Computed properties of RbAlS2 (Ama2)

The starting structure is a calculated one from the Alexandria database (agm003034075).

Method
HSE06: hybrid DFT (our DFT code), gave the structure
r2SCAN: meta-GGA DFT (our DFT code), relaxed for itself
SevenNet-0: machine-learned potential, relaxed for itself
rSCAN: meta-GGA DFT (Quantum ESPRESSO), at the HSE06 geometry

Computing times, on virtual CPUs of a shared AMD EPYC server
Method | k-points | One run
HSE06 (our DFT code) | 5×4×4 | 62 s on 2 CPUs
r2SCAN (our DFT code) | 5×4×4 | 40 s on 1 CPU
rSCAN (Quantum ESPRESSO) | 5×4×4 | not given
DD-PBE0 (VASP) | 3×2×2 | not given
HSE06+BSE (VASP) | 4×4×4 | not given
SevenNet-0 | n/a | under 1 s on 1 CPU
One run is the wall time to compute the 8-atom cell from scratch, at fixed geometry with those k-points, plus any analysis of its bands, orbitals and charges, which differs between methods. One run of DD-PBE0 (VASP) leaves out the run for its permittivity. The time of a method with +BSE in its name includes its semilocal bands and screening, but not the run whose gap it borrows.

The formation energy's elemental references include the S8 molecule.

Structure
The crystal is orthorhombic (Ama2). Its primitive cell in extended XYZ format, in Å:
8
Lattice="5.8166 0 0 0 6.2197 3.5936 0 -6.2197 3.5936" pbc="T T T"
Al 0 0 2.841
Al 2.908 0 2.841
S 1.454 1.29 3.967
S 4.362 -1.29 3.967
S 1.454 -1.175 1.572
S 4.362 1.175 1.572
Rb 1.454 -3.977 3.596
Rb 4.362 3.977 3.596

Properties
Band gap (eV): HSE06 gives 4.18, r2SCAN gives 3.76, rSCAN gives 3.56
Formation energy (eV/atom): HSE06 gives −1.433, r2SCAN gives −1.515, SevenNet-0 gives −1.298
Volume per atom (Å³): HSE06 gives 32.50, r2SCAN gives 31.76, SevenNet-0 gives 33.44
Bulk modulus (GPa): SevenNet-0 gives 15
Harmonic-mean electron mass (m_e): r2SCAN gives 0.391

In HSE06 the gap is indirect. The hybrid DD-PBE0 in the program VASP disagrees on the band gap, giving 5.57 eV. Local-orbital LDA in the program CP2K disagrees on the volume per atom, giving 29.07 Å³. Excitons were added by the Bethe-Salpeter equation (HSE06+BSE, in VASP), on PBEsol bands moved rigidly to the gap of HSE06. The equation's k-mesh and limited bands can put its refractive index 5% off, or 10% near the absorption edge. HSE06's gap is often 1 to 3 eV too narrow in a wide-gap crystal, and about 1 eV in a thin film, which puts the excitons too low by as much, and an index up to 15% too high. In HSE06+BSE, the mean refractive index at 589 nm is 1.99. The cohesive energies that follow leave out zero-point motion and spin-orbit coupling. Auxiliary-field quantum Monte Carlo (AFQMC, in our DFT code with VASP) gives a cohesive energy of 4.10 ± 0.08 eV/atom at the HSE06 geometry, while PBEsol gives 4.13, r2SCAN gives 4.06, Hartree-Fock gives 2.86 and the RPA on Hartree-Fock's orbitals gives 3.86.

Stability
At 0 K, HSE06 finds no imaginary vibration at the zone centre, though PBEsol in our DFT code finds almost no stiffness against one strain.